Relaxed structures: TaMoSe3Te

In TaMoSe3Te, every Mo atom was replaced by Zr, W or Re. Each began in the structure of TaMoSe3Te, and the atoms and the lattice relaxed within its symmetry.

TaWSe3Te (P3m1), relaxed in rev-vdW-DF2 (VASP):
{"group": "P3m1", "cell": {"a": 3.427, "c": 13.289}, "sites": [["Se", "1b", "1/3", "2/3", 0.8879], ["Se", "1c", "2/3", "1/3", 0.1207], ["Se", "1c", "2/3", "1/3", 0.368], ["Ta", "1c", "2/3", "1/3", 0.7633], ["Te", "1b", "1/3", "2/3", 0.6158], ["W", "1b", "1/3", "2/3", 0.2443]]}

TaReSe3Te (P3m1), unstable to distortion according to a learned potential, relaxed in rev-vdW-DF2 (VASP):
{"group": "P3m1", "cell": {"a": 3.48, "c": 12.842}, "sites": [["Re", "1b", "1/3", "2/3", 0.2449], ["Se", "1b", "1/3", "2/3", 0.8902], ["Se", "1c", "2/3", "1/3", 0.1239], ["Se", "1c", "2/3", "1/3", 0.366], ["Ta", "1c", "2/3", "1/3", 0.7625], ["Te", "1b", "1/3", "2/3", 0.6125]]}

TaZrSe3Te (P3m1), held on the lattice of TaMoSe3Te, relaxed in rev-vdW-DF2 (VASP):
{"group": "P3m1", "cell": {"a": 3.43, "c": 13.232}, "sites": [["Se", "1b", "1/3", "2/3", 0.8881], ["Se", "1c", "2/3", "1/3", 0.1111], ["Se", "1c", "2/3", "1/3", 0.3779], ["Ta", "1c", "2/3", "1/3", 0.7637], ["Te", "1b", "1/3", "2/3", 0.6149], ["Zr", "1b", "1/3", "2/3", 0.2443]]}
